Relaxed structures: Pb2SSe

A uniaxial stress strained Pb2SSe along [0001]. Positive strain is tensile. Indices refer to the conventional cell of the ordered crystal (R-3m). On the cubic axes of the simpler crystal in which S and Se aren't told apart, [0001] is of the type <111>. The atoms and the rest of the lattice relaxed, so that the only stress is the imposed one.

Pb2SSe (R-3m), +1.5% uniaxial strain along [0001], relaxed in PBE (GPAW):
{"group": "R-3m", "cell": {"a": 4.294, "c": 21.462}, "sites": [["Pb", "6c", 0, 0, 0.2531], ["S", "3a", 0, 0, 0], ["Se", "3b", 0, 0, 0.5]]}

Pb2SSe (R-3m), +3% uniaxial strain along [0001], relaxed in PBE (GPAW):
{"group": "R-3m", "cell": {"a": 4.274, "c": 21.78}, "sites": [["Pb", "6c", 0, 0, 0.2531], ["S", "3a", 0, 0, 0], ["Se", "3b", 0, 0, 0.5]]}

Pb2SSe (R-3m), +4.5% uniaxial strain along [0001], relaxed in PBE (GPAW):
{"group": "R-3m", "cell": {"a": 4.254, "c": 22.097}, "sites": [["Pb", "6c", 0, 0, 0.253], ["S", "3a", 0, 0, 0], ["Se", "3b", 0, 0, 0.5]]}

Pb2SSe (R-3m), +4.5% uniaxial strain along [0001], other dimensions held, relaxed in PBE (GPAW):
{"group": "R-3m", "cell": {"a": 4.316, "c": 22.097}, "sites": [["Pb", "6c", 0, 0, 0.253], ["S", "3a", 0, 0, 0], ["Se", "3b", 0, 0, 0.5]]}
